Relaxed structures: Hg4S2TeSe

One point defect at a time was put into Hg4S2TeSe: Se-on-Te antisite; Hg interstitial. The perfect cell has 32 atoms. Its lattice was held, and the atoms relaxed.

A neutral Se-on-Te antisite in Hg4S2TeSe (P-4m2), 32-atom cell, relaxed in PBEsol (VASP):
32
Lattice="-4.3301 4.3301 0 -4.3301 -4.3301 0 4.3301 0 24.3512" pbc="T T T"
Se -4.33 0 0.107
Se 0 0 0.122
Hg -4.33 -2.157 1.669
Hg -4.33 2.157 1.669
S -2.165 -2.165 3.072
S -2.165 2.165 3.072
Hg -6.517 0 4.477
Hg -2.143 0 4.477
Se -4.33 0 6.005
Se 0 0 6.052
Hg -4.33 -2.137 7.58
Hg -4.33 2.137 7.58
S -2.165 -2.165 8.988
S -2.165 2.165 8.988
Hg -6.567 0 10.4
Hg -2.094 0 10.4
Te -4.33 0 12.061
Se 0 0 12.061
Hg 0 -2.094 13.717
Hg 0 2.094 13.717
S -2.165 -2.165 15.138
S -2.165 2.165 15.138
Hg -2.19 0 16.557
Hg 2.19 0 16.557
Te -4.33 0 18.343
Te 0 0 18.302
Hg 0 -2.147 20.089
Hg 0 2.147 20.089
S -2.165 -2.165 21.504
S -2.165 2.165 21.504
Hg -2.173 0 22.916
Hg 2.173 0 22.916

A neutral Hg interstitial in Hg4S2TeSe (P-4m2), 32-atom cell, relaxed in PBEsol (VASP):
33
Lattice="-4.3301 4.3301 0 -4.3301 -4.3301 0 4.3301 0 24.3512" pbc="T T T"
Se -4.252 -0.075 0.132
Se -4.252 4.255 0.126
Hg -4.231 -2.255 1.648
Hg -4.263 2.083 1.649
S -2.083 -2.245 3.016
S -2.081 2.085 2.984
Hg -6.398 -0.089 4.358
Hg -2.09 -0.054 4.361
Se 0.085 -0.158 5.858
Se -4.245 -0.12 5.883
Hg -4.217 -2.313 7.328
Hg -4.285 2.044 7.415
S -2.068 1.958 8.698
S -2.105 -2.379 8.765
Hg -6.339 -0.281 10.141
Hg -2.134 -0.208 10.113
Te 0.079 -0.114 12.059
Te -4.242 0.277 12.062
Hg -2.435 -2.181 12.529
Hg -1.744 2.138 12.571
Hg 0.07 -1.814 15.034
S -2.266 -1.873 15.341
S -1.927 2.46 15.361
Hg -2.114 0.392 16.828
Hg 2.222 0.416 16.843
Te 0.057 -0.059 18.501
Te -4.271 -0.026 18.504
Hg 0.076 2.071 20.239
Hg 0.105 -2.258 20.282
S -2.09 -2.12 21.594
S -2.072 2.211 21.621
Hg -2.085 0.055 22.987
Hg 2.24 0.084 22.991
